Relaxed structures: Hf2Zr3CN4

One point defect at a time was put into Hf2Zr3CN4: N vacancy (site 2 of 4); Zr vacancy (site 1 of 3). The perfect cell has 30 atoms. Its lattice was held, and the atoms relaxed.

Hf2Zr3CN4 (Cm), relaxed in r2SCAN (VASP):
{"group": "Cm", "cell": {"a": 5.618, "b": 3.244, "c": 13.354, "beta": 98.06}, "sites": [["C", "2a", 0.4003, 0, 0.201], ["Hf", "2a", 0.001, 0.5, 0.5029], ["Hf", "2a", 0.4, 0.5, 0.6999], ["N", "2a", 0.0979, 0.5, 0.7936], ["N", "2a", 0.2, 0, 0.6002], ["N", "2a", 0.3034, 0.5, 0.4104], ["N", "2a", 0.4983, 0.5, 0.9948], ["Zr", "2a", 0.1004, 0, 0.3008], ["Zr", "2a", 0.2002, 0.5, 0.1005], ["Zr", "2a", 0.2984, 0, 0.8958]]}

Hf2Zr3CN4 (Cm), relaxed in PBEsol (Quantum ESPRESSO):
{"group": "Cm", "cell": {"a": 5.584, "b": 3.224, "c": 13.259, "beta": 98.07}, "sites": [["C", "2a", 0.0997, 0.5, 0.7992], ["Hf", "2a", 0.1, 0, 0.3001], ["Hf", "2a", 0.4992, 0, 0.4975], ["N", "2a", 0.0015, 0, 0.0045], ["N", "2a", 0.1973, 0, 0.5916], ["N", "2a", 0.2999, 0.5, 0.3996], ["N", "2a", 0.4016, 0, 0.2049], ["Zr", "2a", 0.2013, 0.5, 0.1034], ["Zr", "2a", 0.3, 0, 0.9001], ["Zr", "2a", 0.3996, 0.5, 0.6991]]}

A neutral N vacancy (site 2 of 4) in Hf2Zr3CN4 (Cm), 30-atom cell, relaxed in r2SCAN (VASP):
29
Lattice="-4.8653 2.809 0 4.8653 2.809 0 -1.6218 -0.9363 -13.2223" pbc="T T T"
Zr 0 0 -11.858
Zr -1.621 2.81 -11.913
Zr 1.623 2.809 -11.913
C -1.621 0.936 -10.559
C 1.623 0.937 -10.559
C 0 3.746 -10.559
Zr -3.174 1.833 -9.246
Zr 3.177 1.834 -9.245
Zr 0.001 1.953 -9.246
N -1.622 2.811 -7.808
N 1.623 2.808 -7.808
Hf -1.676 0.967 -6.562
Hf 1.673 0.966 -6.566
Hf -0.001 3.683 -6.562
N -3.237 1.869 -5.272
N 0 1.88 -5.272
N 3.234 1.867 -5.272
Hf 0 0 -4.004
Hf -1.625 2.809 -3.973
Hf 1.621 2.806 -3.973
N -1.61 0.93 -2.729
N 1.609 0.929 -2.734
N 0 3.759 -2.729
Zr -3.243 1.88 -1.37
Zr 0.007 1.87 -1.37
Zr 3.237 1.869 -1.371
N 0.006 0.003 -0.073
N -1.627 2.812 -0.069
N 1.622 2.803 -0.069

A neutral N vacancy (site 2 of 4) in Hf2Zr3CN4 (Cm), 30-atom cell, relaxed in PBEsol (Quantum ESPRESSO):
29
Lattice="-4.8361 2.7921 0 4.8361 2.7921 0 -1.612 -0.9307 -13.1282" pbc="T T T"
Zr 0 0 -11.786
Zr -1.612 2.793 -11.84
Zr 1.613 2.792 -11.84
C -1.611 0.93 -10.484
C 1.613 0.931 -10.484
C 0 3.724 -10.484
Zr -3.152 1.82 -9.188
Zr 3.155 1.821 -9.186
Zr 0 1.944 -9.188
N -1.612 2.793 -7.779
N 1.613 2.791 -7.779
Hf -1.671 0.964 -6.514
Hf 1.669 0.964 -6.518
Hf -0.001 3.655 -6.514
N -3.221 1.861 -5.241
N 0.001 1.864 -5.241
N 3.219 1.858 -5.241
Hf 0 0 -3.972
Hf -1.614 2.792 -3.939
Hf 1.611 2.79 -3.939
N -1.602 0.925 -2.69
N 1.601 0.924 -2.695
N 0 3.735 -2.69
Zr -3.224 1.868 -1.352
Zr 0.006 1.858 -1.352
Zr 3.219 1.858 -1.352
N 0.006 0.003 -0.064
N -1.617 2.795 -0.06
N 1.612 2.786 -0.06

A neutral Zr vacancy (site 1 of 3) in Hf2Zr3CN4 (Cm), 30-atom cell, relaxed in r2SCAN (VASP):
29
Lattice="-4.8653 2.809 0 4.8653 2.809 0 -1.6218 -0.9363 -13.2223" pbc="T T T"
Zr -1.624 2.81 -11.883
Zr 1.622 2.807 -11.883
C -1.692 0.976 -10.519
C 1.692 0.977 -10.52
C -0.001 3.665 -10.519
Zr -0.001 1.825 -9.301
Zr -3.285 1.896 -9.301
Zr 3.285 1.897 -9.299
N 0.003 0.002 -7.808
N -1.626 2.811 -7.787
N 1.622 2.805 -7.787
Hf -1.619 0.936 -6.564
Hf 1.619 0.935 -6.587
Hf 0.001 3.748 -6.564
N -3.248 1.878 -5.281
N 0.002 1.866 -5.281
N 3.246 1.874 -5.281
Hf 0.018 0.01 -3.966
Hf -1.639 2.818 -3.977
Hf 1.621 2.789 -3.977
N -1.618 0.935 -2.716
N 1.619 0.935 -2.717
N 0.001 3.749 -2.716
Zr 0.059 1.839 -1.299
Zr 3.186 1.84 -1.303
Zr -3.243 1.94 -1.299
N -1.545 2.765 -0.155
N 4.789 2.765 -0.153
N 1.622 2.897 -0.155

A neutral Zr vacancy (site 1 of 3) in Hf2Zr3CN4 (Cm), 30-atom cell, relaxed in PBEsol (Quantum ESPRESSO):
29
Lattice="-4.8361 2.7921 0 4.8361 2.7921 0 -1.612 -0.9307 -13.1282" pbc="T T T"
Zr -1.613 2.793 -11.806
Zr 1.612 2.79 -11.806
C -1.674 0.966 -10.455
C 1.675 0.967 -10.455
C -0.001 3.651 -10.455
Zr 0 1.821 -9.227
Zr -3.259 1.881 -9.227
Zr 3.259 1.882 -9.226
N 0.003 0.002 -7.781
N -1.614 2.793 -7.761
N 1.612 2.789 -7.761
Hf -1.611 0.931 -6.526
Hf 1.61 0.93 -6.541
Hf 0.001 3.724 -6.526
N -3.227 1.865 -5.243
N 0.001 1.857 -5.243
N 3.226 1.863 -5.243
Hf 0.012 0.007 -3.936
Hf -1.624 2.798 -3.945
Hf 1.611 2.779 -3.945
N -1.61 0.93 -2.673
N 1.61 0.93 -2.683
N 0 3.725 -2.673
Zr 0.053 1.831 -1.287
Zr 3.172 1.831 -1.29
Zr -3.224 1.922 -1.287
N -1.542 2.752 -0.137
N 4.765 2.751 -0.136
N 1.612 2.873 -0.137
